Relaxed structures: NaO4I

Biaxial strain was applied to NaO4I in the (001) plane. Positive strain is tensile. The atoms and the rest of the lattice relaxed, so that the only stress is the imposed one.

NaO4I (I41/a), relaxed in optB88-vdW (CP2K):
{"group": "I4_1/a", "origin": 2, "cell": {"a": 5.375, "c": 12.025}, "sites": [["I", "4a", 0, 0.25, 0.125], ["Na", "4b", 0, 0.25, 0.625], ["O", "16f", 0.161, 0.4937, 0.2086]]}

NaO4I (I41/a), -3% biaxial strain in the (001) plane, relaxed in PBE (VASP):
{"group": "I4_1/a", "origin": 2, "cell": {"a": 5.27, "c": 12.592}, "sites": [["I", "4a", 0, 0.25, 0.125], ["Na", "4b", 0, 0.25, 0.625], ["O", "16f", 0.1564, 0.4904, 0.2026]]}

NaO4I (I41/a), -3% biaxial strain in the (001) plane, relaxed in optB88-vdW (CP2K):
{"group": "I4_1/a", "origin": 2, "cell": {"a": 5.214, "c": 12.333}, "sites": [["I", "4a", 0, 0.25, 0.125], ["Na", "4b", 0, 0.25, 0.625], ["O", "16f", 0.1668, 0.4993, 0.2068]]}

NaO4I (I41/a), -1.5% biaxial strain in the (001) plane, relaxed in PBE (VASP):
{"group": "I4_1/a", "origin": 2, "cell": {"a": 5.351, "c": 12.389}, "sites": [["I", "4a", 0, 0.25, 0.125], ["Na", "4b", 0, 0.25, 0.625], ["O", "16f", 0.1528, 0.4879, 0.2038]]}

NaO4I (I41/a), -1.5% biaxial strain in the (001) plane, relaxed in optB88-vdW (CP2K):
{"group": "I4_1/a", "origin": 2, "cell": {"a": 5.294, "c": 12.171}, "sites": [["I", "4a", 0, 0.25, 0.125], ["Na", "4b", 0, 0.25, 0.625], ["O", "16f", 0.164, 0.4965, 0.2077]]}

NaO4I (I41/a), +1.5% biaxial strain in the (001) plane, relaxed in PBE (VASP):
{"group": "I4_1/a", "origin": 2, "cell": {"a": 5.514, "c": 12.045}, "sites": [["I", "4a", 0, 0.25, 0.125], ["Na", "4b", 0, 0.25, 0.625], ["O", "16f", 0.1443, 0.4829, 0.2066]]}

NaO4I (I41/a), +1.5% biaxial strain in the (001) plane, relaxed in optB88-vdW (CP2K):
{"group": "I4_1/a", "origin": 2, "cell": {"a": 5.456, "c": 11.901}, "sites": [["I", "4a", 0, 0.25, 0.125], ["Na", "4b", 0, 0.25, 0.625], ["O", "16f", 0.1588, 0.4908, 0.2092]]}

NaO4I (I41/a), +3% biaxial strain in the (001) plane, relaxed in PBE (VASP):
{"group": "I4_1/a", "origin": 2, "cell": {"a": 5.596, "c": 11.89}, "sites": [["I", "4a", 0, 0.25, 0.125], ["Na", "4b", 0, 0.25, 0.625], ["O", "16f", 0.1398, 0.4803, 0.2081]]}

NaO4I (I41/a), +3% biaxial strain in the (001) plane, other dimensions held, relaxed in PBE (VASP):
{"group": "I4_1/a", "origin": 2, "cell": {"a": 5.596, "c": 12.208}, "sites": [["I", "4a", 0, 0.25, 0.125], ["Na", "4b", 0, 0.25, 0.625], ["O", "16f", 0.1402, 0.4804, 0.2059]]}
